Relaxed structures: SmAu2Si2

Films of SmAu2Si2 with (100) faces were cut to different thicknesses. Each has the bulk's composition, and bare surfaces. The in-plane lattice was held at the bulk's, and all atoms relaxed.

SmAu2Si2 (I4/mmm), spin-polarized, relaxed in PBEsol (our DFT code):
{"group": "I4/mmm", "cell": {"a": 4.289, "c": 10.107}, "sites": [["Au", "4d", 0, 0.5, 0.25], ["Si", "4e", 0, 0, 0.3853], ["Sm", "2a", 0, 0, 0]]}

SmAu2Si2 (I4/mmm), spin-polarized, relaxed in r2SCAN (VASP):
{"group": "I4/mmm", "cell": {"a": 4.342, "c": 10.145}, "sites": [["Au", "4d", 0, 0.5, 0.25], ["Si", "4e", 0, 0, 0.3851], ["Sm", "2a", 0, 0, 0]]}

The (100) surface of SmAu2Si2 (I4/mmm), 4.3 Å film, spin-polarized, relaxed in PBEsol (our DFT code):
10
Lattice="10.1072 0 0 0 4.2885 0 0 0 15.1443" pbc="T T F"
Au 2.446 0 6.52
Au 7.661 0 6.52
Si 1.219 2.144 6.515
Si 8.889 2.144 6.515
Sm 5.054 2.144 6.617
Sm 0 0 8.527
Si 3.835 0 8.629
Si 6.272 0 8.629
Au 2.607 2.144 8.625
Au 7.5 2.144 8.625

The (100) surface of SmAu2Si2 (I4/mmm), 6.4 Å film, spin-polarized, relaxed in PBEsol (our DFT code):
15
Lattice="10.1072 0 0 0 4.2885 0 0 0 17.2886" pbc="T T F"
Si 1.187 2.144 6.361
Si 8.921 2.144 6.361
Au 2.386 0 6.564
Au 7.721 0 6.564
Sm 5.054 2.144 6.617
Sm 0 0 8.644
Si 3.867 0 8.644
Si 6.24 0 8.644
Au 2.487 2.144 8.644
Au 7.62 2.144 8.644
Au 2.386 0 10.725
Au 7.721 0 10.725
Sm 5.054 2.144 10.671
Si 1.187 2.144 10.928
Si 8.921 2.144 10.928
